Crystal record: SnCdSeTe (P4/nmm)

This crystal was built from SnGeSeTe (Pmn21; itself made from GeSe by substitution) by replacing Ge by Cd.

How was it computed?
Structure relaxed by rev-vdW-DF2 in the program VASP.

Computing times, on virtual CPUs of a shared server
Method | k-points | One run
rev-vdW-DF2 (VASP) | 9×3×9 | not given
r2SCAN (GPAW) | 9×3×9 | 2.1 min on 8 CPUs
One run is the wall time to compute the 8-atom cell from scratch, at fixed geometry with those k-points, plus any analysis of its bands, orbitals and charges, which differs between methods.

An atom moved by 1.1 Å as the cell relaxed, so its bonds may not be those that it was built with. The density of states is a broadened average over interpolated bands, and can be 20% or more from the value at the Fermi level itself. The orbitals' densities at the program's own Fermi level add up to more than the rev-vdW-DF2 density of states. Two such values in three are over 10% too low, and some by half.

Where are the atoms?
The crystal is tetragonal (P4/nmm). Its primitive cell in fractional coordinates:
a, b, c = 4.266, 12.164, 4.266 Å; α, β, γ = 90°, 90°, 90°
Cd 0.5 0.8664 0.75
Cd 0 0.1336 0.25
Se 0.5 0.6268 0.75
Se 0 0.3732 0.25
Sn 0 0.6223 0.25
Sn 0.5 0.3777 0.75
Te 0 0.879 0.25
Te 0.5 0.121 0.75

What does the calculation predict?
Property | rev-vdW-DF2
Formation energy (eV/atom) | −0.374
Volume per atom (Å³) | 27.67
Density of states at E_F (states/eV per atom) | 0.19

It has no band gap in rev-vdW-DF2.

What is known of its stability?
At 0 K, local-orbital LDA in the program CP2K finds no imaginary vibration at the zone centre.